Crystal record: PtFeSn2O6 (Cmmm)

The starting structure is that of CoPt3O6 (Cmmm), with Co replaced by Fe, and the Pt on one of its sites replaced by Sn.

Method
VASP relaxed the atoms and the lattice in PBE+U, with PBE PAW potentials (O, Fe_pv, Sn_d, Pt), a 520 eV cutoff, Gaussian smearing of 0.05 eV, U = 5.3 eV on Fe d and 4×4×7 k-points along the computed cell's own vectors. r2SCAN was run once at that geometry, with no U, from the same starting spins. The spins are collinear and spin–orbit coupling is left out, so no moment has an orbital part. An atom's moment is the part within a sphere round it, so the atoms' moments needn't add up to the cell's. In a test, such moments on V to Ni lay typically 0.2 to 0.4 μB from measured ordered moments. In a test, a search of spin orders like the one below ended with antiparallel spins for three in four known antiferromagnets, and with parallel ones for seven in eight ferromagnets.

Computing times, on virtual CPUs of a shared Intel Xeon server
Method | k-points | Work | Runs | Total CPU time
PBE+U (VASP) | 4×4×7 | 1 cell of 10 atoms, relaxed | 7 | 3.7 h
r2SCAN (VASP) | 4×4×7 | 1 cell of 10 atoms, fixed geometry | 1 | 10 min
A total includes any relaxation, mostly from another method's geometry, and further runs for band edges, spin states, other properties or references, whose cells and meshes can differ.

In a metal, r2SCAN tends to overstate moments. The PBE+U formation energy is against the pure elements, each relaxed by the same method but with no U on Fe. It includes the fitted corrections of Wang et al. (2021) that the Materials Project uses: −0.687 eV for each O and −2.256 eV for each Fe. In a test on known compounds, such values lay typically 0.05 eV per atom from measured enthalpies, and over 0.18 in one case of ten. It doesn't show whether the crystal is stable against other compounds.

Results
Net spin moment of the 10-atom cell: PBE+U gives 4.00 μB, r2SCAN gives 4.02 μB
Formation energy: PBE+U gives −1.661 eV/atom
Volume: PBE+U gives 12.68 Å³ per atom

In PBE+U the state given has parallel spins, and no gap or one of under 0.1 eV. Its spins started with sizes of 5 μB on Fe. The crystal was first relaxed from a start with parallel spins, and two other patterns of signs were then tried at that geometry. The first state is the one given. The nearest other had antiparallel spins that cancel, and lay within 1 meV per atom of Fe of it, above or below. So small a difference leaves the true order open. The relaxation kept the symmetry of the atoms and their starting spins. Any distortions of under 0.02 Å were then averaged out.

Structure
The crystal is orthorhombic, Cmmm (No. 65), with a = 7.540 Å, b = 10.297 Å, c = 3.265 Å. These and the sites are of the conventional cell, and the computed one has 10 atoms.

Element | Site | Position | Spin moment in PBE+U (μB) | Spin moment in r2SCAN (μB)
O | 4i | 0, 0.3490, 0 | 0.03 | 0.07
O | 8q | 0.2004, 0.1275, 1/2 | 0.01 | 0.02
Fe | 2c | 0, 1/2, 1/2 | 3.77 | 3.69
Sn | 4e | 1/4, 1/4, 0 | 0.00 | 0.00
Pt | 2d | 0, 0, 1/2 | 0.00 | 0.00